Monoclinic Ba4FeRe2O12 from first principles

The starting structure is that of Ba4CoRe2O12 (R-3m), with Co replaced by Fe.

Method
VASP relaxed the atoms and the lattice in PBE+U, with PBE PAW potentials (O, Fe_pv, Ba_sv_GW, Re), a 520 eV cutoff, Gaussian smearing of 0.05 eV, U = 5.3 eV on Fe d and 5×5×5 k-points along the computed cell's own vectors. r2SCAN was run once at that geometry, with no U, from the same starting spins. The spins are collinear and spin–orbit coupling is left out, so no moment has an orbital part. An atom's moment is the part within a sphere round it, so the atoms' moments needn't add up to the cell's. In a test, such moments on V to Ni lay typically 0.2 to 0.4 μB from measured ordered moments.

Computing times, on virtual CPUs of a shared Intel Xeon server
Method | k-points | Work | Runs | Total CPU time
PBE+U (VASP) | 5×5×5 | 1 cell of 19 atoms, relaxed | 16 | 38 h
r2SCAN (VASP) | 5×5×5 | 1 cell of 19 atoms, fixed geometry | 1 | 3.9 h
A total includes any relaxation, mostly from another method's geometry, and further runs for band edges, spin states, other properties or references, whose cells and meshes can differ.

The PBE+U formation energy is against the pure elements, each relaxed by the same method but with no U on Fe. It includes the fitted corrections of Wang et al. (2021) that the Materials Project uses: −0.687 eV for each O and −2.256 eV for each Fe. In a test on known compounds, such values lay typically 0.05 eV per atom from measured enthalpies, and over 0.18 in one case of ten. It doesn't show whether the crystal is stable against other compounds.

Structure
The crystal is monoclinic, C2/m (No. 12), with a = 9.956 Å, b = 5.819 Å, c = 9.982 Å, β = 109.9°. These and the sites are of the conventional cell, and the computed one has 19 atoms.

Element | Site | Position | Spin moment in PBE+U (μB) | Spin moment in r2SCAN (μB)
O | 8j | 0.4507, 0.2323, 0.1319 | 0.02 | 0.06
O | 4i | 0.2135, 0, 0.1319 | 0.03 | 0.09
O | 8j | 0.3726, 0.2338, 0.3629 | 0.00 | −0.01
O | 4i | 0.6101, 0, 0.3634 | 0.00 | 0.00
Fe | 2a | 0, 0, 0 | 3.75 | 3.87
Ba | 4i | 0.7083, 0, 0.1254 | 0.00 | 0.00
Ba | 4i | 0.1306, 0, 0.3930 | 0.00 | 0.00
Re | 4i | 0.4177, 0, 0.2581 | 0.01 | −0.14

Results
Net spin moment of the 19-atom cell: PBE+U gives 4.00 μB, r2SCAN gives 4.00 μB
Formation energy: PBE+U gives −2.686 eV/atom
Volume: PBE+U gives 14.31 Å³ per atom

In PBE+U the state given has parallel spins, and a gap at the computed k-points. Its spins started with sizes of 5 μB on Fe and 1 μB on Re. The crystal was relaxed from a start with parallel spins. No other order was tried, so the true one is left open. While the symmetry was kept, the lowest of these states had partly filled d levels and no gap. So it was relaxed again with no symmetry, which lets the d orbitals fill otherwise. That lowered it by 19 meV per atom, and gave the structure and values here. The orders weren't compared again. Any distortions of under 0.02 Å were then averaged out. The crystal started in the space group R-3m and ended in C2/m. That change may belong to this one state at 0 K, and need not be seen in a sample.